Relaxed structures: CaOBr

Sheets with different numbers of (001) layers were taken from layered CaOBr, stacked as in the bulk. Indices refer to the conventional cell of the ordered crystal (C2/m). Each sheet stands free in vacuum, and its atoms and in-plane lattice relaxed.

CaOBr (C2/m), relaxed in HSE06+D3 (VASP):
{"group": "C2/m", "cell": {"a": 6.342, "b": 4.438, "c": 9.463, "beta": 97.04}, "sites": [["Br", "4i", 0.2221, 0, 0.3233], ["Ca", "4i", 0.1892, 0, 0.8492], ["O", "4g", 0, 0.3334, 0]]}

A sheet of CaOBr (C2/m), 1 layer, relaxed in HSE06+D3 (VASP):
6
Lattice="3.8723 -0.0091 0 -1.3442 3.6315 0 0 0 19.1444" pbc="T T F"
Br 3.034 0.576 6.518
Ca -0.212 2.841 8.152
O 0.841 1.205 9.572
O 1.687 2.418 9.572
Ca 2.74 0.781 10.992
Br -0.506 3.047 12.626

A sheet of CaOBr (C2/m), 1 layer, relaxed in rVV10 (our DFT code):
6
Lattice="3.8819 -0.0193 0 -1.3571 3.637 0 0 0 19.1444" pbc="T T F"
Br 3.043 0.566 6.483
Ca -0.216 2.84 8.138
O 0.825 1.182 9.572
O 1.7 2.436 9.572
Ca 2.74 0.777 11.006
Br -0.518 3.051 12.661

A sheet of CaOBr (C2/m), 1 layer, relaxed in r2SCAN+D3(BJ) (our DFT code):
6
Lattice="3.8527 -0.0036 0 -1.3323 3.6151 0 0 0 19.1444" pbc="T T F"
Br 3.009 0.585 6.529
Ca -0.202 2.826 8.159
O 0.833 1.193 9.572
O 1.688 2.419 9.572
Ca 2.722 0.785 10.985
Br -0.489 3.027 12.615

A sheet of CaOBr (C2/m), 2 layers, relaxed in HSE06+D3 (VASP):
12
Lattice="3.8714 -0.0042 0 -1.3393 3.6323 0 0 0 28.3752" pbc="T T F"
Br 3.069 0.556 6.408
Ca -0.17 2.816 8.04
O 0.881 1.181 9.459
O 1.728 2.394 9.459
Ca 2.779 0.758 10.877
Br -0.459 3.018 12.504
Br 2.084 1.243 15.872
Ca -1.155 3.503 17.498
O -0.103 1.868 18.916
O 0.744 3.08 18.916
Ca 1.795 1.445 20.335
Br 3.767 0.069 21.968

A sheet of CaOBr (C2/m), 2 layers, relaxed in rVV10 (our DFT code):
12
Lattice="3.8812 -0.0103 0 -1.3484 3.6395 0 0 0 28.3752" pbc="T T F"
Br 3.041 0.576 6.474
Ca -0.205 2.841 8.125
O 0.834 1.184 9.557
O 1.709 2.438 9.557
Ca 2.748 0.781 10.989
Br -0.497 3.045 12.637
Br 2.119 1.219 15.738
Ca -1.126 3.484 17.386
O -0.087 1.827 18.818
O 0.788 3.081 18.818
Ca 1.827 1.423 20.25
Br 3.811 0.039 21.901

A sheet of CaOBr (C2/m), 2 layers, relaxed in r2SCAN+D3(BJ) (our DFT code):
12
Lattice="3.8504 0.0057 0 -1.3228 3.6161 0 0 0 28.3752" pbc="T T F"
Br 3.023 0.583 6.521
Ca -0.174 2.815 8.148
O 0.858 1.183 9.559
O 1.713 2.409 9.559
Ca 2.745 0.777 10.971
Br -0.451 3.008 12.592
Br 2.078 1.242 15.783
Ca -1.118 3.473 17.404
O -0.086 1.842 18.816
O 0.769 3.067 18.816
Ca 1.801 1.436 20.228
Br 3.777 0.057 21.855

A sheet of CaOBr (C2/m), 3 layers, relaxed in HSE06+D3 (VASP):
18
Lattice="3.8747 0.0014 0 -1.3352 3.6374 0 0 0 37.6059" pbc="T T F"
Br 3.062 0.569 6.45
Ca -0.174 2.827 8.078
O 0.879 1.19 9.494
O 1.726 2.403 9.494
Ca 2.779 0.766 10.908
Br -0.455 3.023 12.525
Br 2.119 1.227 15.775
Ca -1.115 3.484 17.391
O -0.061 1.846 18.803
O 0.786 3.059 18.803
Ca 1.84 1.421 20.215
Br 3.817 0.042 21.831
Br 1.18 1.882 25.08
Ca 3.156 0.503 26.698
O 1.181 0.078 28.112
O 2.874 2.503 28.112
Ca 0.899 2.078 29.528
Br 2.873 0.7 31.156

A sheet of CaOBr (C2/m), 3 layers, relaxed in rVV10 (our DFT code):
18
Lattice="3.881 -0.0066 0 -1.3448 3.6406 0 0 0 37.6059" pbc="T T F"
Br 3.037 0.582 6.473
Ca -0.204 2.844 8.122
O 0.834 1.188 9.554
O 1.709 2.442 9.554
Ca 2.747 0.785 10.985
Br -0.492 3.045 12.632
Br 2.121 1.222 15.727
Ca -1.118 3.482 17.372
O -0.079 1.825 18.803
O 0.796 3.079 18.803
Ca 1.834 1.422 20.233
Br 3.821 0.035 21.879
Br 1.209 1.859 24.974
Ca 3.195 0.472 26.62
O 1.227 0.076 28.051
O 2.888 2.456 28.051
Ca 0.92 2.06 29.483
Br 2.905 0.675 31.133

A sheet of CaOBr (C2/m), 3 layers, relaxed in r2SCAN+D3(BJ) (our DFT code):
18
Lattice="3.85 0.0092 0 -1.3194 3.6168 0 0 0 37.6059" pbc="T T F"
Br 3.021 0.588 6.525
Ca -0.172 2.816 8.151
O 0.86 1.185 9.562
O 1.715 2.411 9.562
Ca 2.746 0.779 10.974
Br -0.445 3.007 12.593
Br 2.097 1.233 15.774
Ca -1.094 3.46 17.393
O -0.062 1.828 18.803
O 0.793 3.054 18.803
Ca 1.825 1.423 20.213
Br 3.803 0.042 21.832
Br 1.176 1.876 25.013
Ca 3.154 0.495 26.632
O 1.19 0.08 28.043
O 2.866 2.481 28.043
Ca 0.902 2.066 29.455
Br 2.879 0.687 31.08
